Relaxed structures: InGaN2

The amount of Si in InGaN2 was varied, by putting it in place of one In atom (site 2 of 4) in cells of 48 and 16 atoms. In each cell the atoms and the lattice relaxed.

Si substituting for In (site 2 of 4) in InGaN2 (P3m1), 8.33% Si, relaxed in PBEsol (VASP):
{"group": "P31m", "cell": {"a": 5.763, "c": 21.878}, "sites": [["Ga", "1a", 0, 0, 0.8783], ["Ga", "2b", "1/3", "2/3", 0.878], ["Ga", "3c", 0, 0.3239, 0.2459], ["Ga", "3c", 0, 0.3343, 0.7621], ["Ga", "3c", 0, 0.3352, 0.994], ["In", "1a", 0, 0, 0.117], ["In", "1a", 0, 0, 0.6378], ["In", "2b", "1/3", "2/3", 0.1215], ["In", "2b", "1/3", "2/3", 0.3679], ["In", "2b", "1/3", "2/3", 0.6346], ["In", "3c", 0, 0.3229, 0.499], ["N", "1a", 0, 0, 0.2163], ["N", "1a", 0, 0, 0.4462], ["N", "1a", 0, 0, 0.7364], ["N", "1a", 0, 0, 0.968], ["N", "2b", "1/3", "2/3", 0.2234], ["N", "2b", "1/3", "2/3", 0.4637], ["N", "2b", "1/3", "2/3", 0.7346], ["N", "2b", "1/3", "2/3", 0.9674], ["N", "3c", 0, 0.2873, 0.3361], ["N", "3c", 0, 0.3287, 0.5961], ["N", "3c", 0, 0.3336, 0.8515], ["N", "3c", 0, 0.3373, 0.0826], ["Si", "1a", 0, 0, 0.3659]]}

Si substituting for In (site 2 of 4) in InGaN2 (P3m1), 25% Si, relaxed in PBEsol (VASP):
16
Lattice="3.288 0 0 -1.644 -2.8475 0 0 0 -21.7577" pbc="T T T"
N 0 -1.898 -19.92
In 0 0 -19.071
N 0 0 -16.839
Ga 0 -1.898 -16.298
N 0 -1.898 -14.261
Si 0 0 -13.741
N 0 0 -12.024
In 0 -1.898 -11.006
N 0 -1.898 -8.899
In 0 0 -7.983
N 0 0 -5.803
Ga 0 -1.898 -5.204
N 0 -1.898 -3.247
Ga 0 0 -2.651
N 0 0 -0.692
Ga 0 -1.898 -0.102
